Relaxed structures: Rh2In2Sn

In Rh2In2Sn, every In atom was replaced by Al or Ga. Each began in the structure of Rh2In2Sn, and the atoms and the lattice relaxed within its symmetry.

Rh2In2Sn (P-3m1), relaxed in MS-PBEl (VASP):
{"group": "P-3m1", "cell": {"a": 4.46, "c": 5.543}, "sites": [["In", "2d", "1/3", "2/3", 0.6394], ["Rh", "2d", "1/3", "2/3", 0.1423], ["Sn", "1a", 0, 0, 0]]}

Rh2In2Sn (P-3m1), relaxed in vdW-DF (SIESTA):
{"group": "P-3m1", "cell": {"a": 4.604, "c": 5.715}, "sites": [["In", "2d", "1/3", "2/3", 0.6389], ["Rh", "2d", "1/3", "2/3", 0.1441], ["Sn", "1a", 0, 0, 0]]}

Rh2Al2Sn (P-3m1), relaxed in optB86b-vdW (VASP):
{"group": "P-3m1", "cell": {"a": 4.348, "c": 5.151}, "sites": [["Al", "2d", "1/3", "2/3", 0.6399], ["Rh", "2d", "1/3", "2/3", 0.1602], ["Sn", "1a", 0, 0, 0]]}

Rh2Al2Sn (P-3m1), relaxed in MS-PBEl (VASP):
{"group": "P-3m1", "cell": {"a": 4.346, "c": 5.128}, "sites": [["Al", "2d", "1/3", "2/3", 0.6418], ["Rh", "2d", "1/3", "2/3", 0.158], ["Sn", "1a", 0, 0, 0]]}

Rh2Ga2Sn (P-3m1), relaxed in optB86b-vdW (VASP):
{"group": "P-3m1", "cell": {"a": 4.394, "c": 5.137}, "sites": [["Ga", "2d", "1/3", "2/3", 0.6363], ["Rh", "2d", "1/3", "2/3", 0.1528], ["Sn", "1a", 0, 0, 0]]}

Rh2Ga2Sn (P-3m1), relaxed in MS-PBEl (VASP):
{"group": "P-3m1", "cell": {"a": 4.379, "c": 5.109}, "sites": [["Ga", "2d", "1/3", "2/3", 0.6349], ["Rh", "2d", "1/3", "2/3", 0.1516], ["Sn", "1a", 0, 0, 0]]}

Rh2Ga2Sn (P-3m1), relaxed in vdW-DF (SIESTA):
{"group": "P-3m1", "cell": {"a": 4.562, "c": 5.242}, "sites": [["Ga", "2d", "1/3", "2/3", 0.634], ["Rh", "2d", "1/3", "2/3", 0.1485], ["Sn", "1a", 0, 0, 0]]}

Rh2Al2Sn (P-3m1), held on the lattice of Rh2In2Sn, relaxed in optB86b-vdW (VASP):
{"group": "P-3m1", "cell": {"a": 4.466, "c": 5.568}, "sites": [["Al", "2d", "1/3", "2/3", 0.6348], ["Rh", "2d", "1/3", "2/3", 0.1667], ["Sn", "1a", 0, 0, 0]]}

Rh2Al2Sn (P-3m1), held on the lattice of Rh2In2Sn, relaxed in MS-PBEl (VASP):
{"group": "P-3m1", "cell": {"a": 4.46, "c": 5.543}, "sites": [["Al", "2d", "1/3", "2/3", 0.6392], ["Rh", "2d", "1/3", "2/3", 0.1616], ["Sn", "1a", 0, 0, 0]]}
